Relaxed structures: InGa4P2As3

In InGa4P2As3, every P atom was replaced by N or Sb. Each began in the structure of InGa4P2As3, and the atoms and the lattice relaxed within its symmetry.

InGa4P2As3 (Imm2), relaxed in r2SCAN (VASP):
{"group": "Imm2", "cell": {"a": 3.999, "b": 4.008, "c": 28.445}, "sites": [["As", "2b", 0, 0.5, 0.3539], ["As", "2b", 0, 0.5, 0.5528], ["As", "2b", 0, 0.5, 0.9532], ["Ga", "2a", 0, 0, 0.003], ["Ga", "2a", 0, 0, 0.1953], ["Ga", "2a", 0, 0, 0.4031], ["Ga", "2a", 0, 0, 0.6026], ["In", "2a", 0, 0, 0.7957], ["P", "2b", 0, 0.5, 0.149], ["P", "2b", 0, 0.5, 0.7413]]}

InGa4N2As3 (Imm2), relaxed in PBEsol (VASP):
{"group": "Imm2", "cell": {"a": 3.747, "b": 3.8, "c": 25.73}, "sites": [["As", "2a", 0, 0, 0.3392], ["As", "2a", 0, 0, 0.569], ["As", "2a", 0, 0, 0.9539], ["Ga", "2b", 0, 0.5, 0.0111], ["Ga", "2b", 0, 0.5, 0.1944], ["Ga", "2b", 0, 0.5, 0.3954], ["Ga", "2b", 0, 0.5, 0.6263], ["In", "2b", 0, 0.5, 0.771], ["N", "2a", 0, 0, 0.1633], ["N", "2a", 0, 0, 0.7265]]}

InGa4Sb2As3 (Imm2), relaxed in r2SCAN (VASP):
{"group": "Imm2", "cell": {"a": 4.196, "b": 4.207, "c": 29.752}, "sites": [["As", "2b", 0, 0.5, 0.1382], ["As", "2b", 0, 0.5, 0.5472], ["As", "2b", 0, 0.5, 0.9559], ["Ga", "2a", 0, 0, 0.0015], ["Ga", "2a", 0, 0, 0.41], ["Ga", "2a", 0, 0, 0.5927], ["Ga", "2a", 0, 0, 0.8043], ["In", "2a", 0, 0, 0.1912], ["Sb", "2b", 0, 0.5, 0.3572], ["Sb", "2b", 0, 0.5, 0.7519]]}

InGa4Sb2As3 (Imm2), relaxed in PBEsol (VASP):
{"group": "Imm2", "cell": {"a": 4.187, "b": 4.2, "c": 29.659}, "sites": [["As", "2b", 0, 0.5, 0.1383], ["As", "2b", 0, 0.5, 0.5472], ["As", "2b", 0, 0.5, 0.9558], ["Ga", "2a", 0, 0, 0.0015], ["Ga", "2a", 0, 0, 0.4099], ["Ga", "2a", 0, 0, 0.5928], ["Ga", "2a", 0, 0, 0.8042], ["In", "2a", 0, 0, 0.1912], ["Sb", "2b", 0, 0.5, 0.3571], ["Sb", "2b", 0, 0.5, 0.7519]]}
